Tetragonal KCu4Bi3 from first principles

KCu4Bi3 was built from KMg4Bi3 (P4/mmm) by replacing Mg by Cu.

r2SCAN: meta-GGA DFT (VASP), gave the structure
PBEsol: plane-wave DFT (VASP), relaxed for itself
PET-OMat-S: machine-learned potential, relaxed for itself

Computing times, on virtual CPUs of a shared Intel Xeon server
Method | k-points | One run
r2SCAN (VASP) | 8×8×3 | not given
r2SCAN (GPAW) | 8×8×3 | 1.7 min on 8 CPUs
PBEsol (VASP) | 8×8×3 | not given
HSE06 (VASP) | 8×8×4 | not given
PET-OMat-S | n/a | under 1 s on 1 CPU
One run is the wall time to compute the 8-atom cell from scratch, at fixed geometry with those k-points, plus any analysis of its bands, orbitals and charges, which differs between methods. HSE06 (VASP) takes its exact exchange from every second k-point along each axis.

The cell's proportions changed by 59% as it relaxed. The density of states is a broadened average over interpolated bands, and can be 20% or more from the value at the Fermi level itself.

The crystal is tetragonal (P4/mmm). Its primitive cell in POSCAR format:
KCu4Bi3
1.0
3.703 0 0
0 3.703 0
0 0 13.3487
Cu K Bi
4 1 3
Direct
0 0.5 0.3442
0 0.5 0.6558
0.5 0 0.3442
0.5 0 0.6558
0 0 0
0 0 0.5
0.5 0.5 0.1945
0.5 0.5 0.8055

At 0 K, PET-OMat-S finds no imaginary vibration in a supercell of 32 atoms. In r2SCAN it is unstable against its elements.

Method | Formation energy (eV/atom) | Volume per atom (Å³) | Bulk modulus (GPa) | Density of states at E_F (states/eV per atom)
r2SCAN | 0.059 | 22.88 | n/a | 0.24
PBEsol | 0.076 | 22.29 | 45 | 0.26
PET-OMat-S | 0.091 | 23.65 | 40 | n/a

It has no band gap in r2SCAN, and the states at the Fermi level are mainly Bi p and Cu d. It has none in HSE06 either.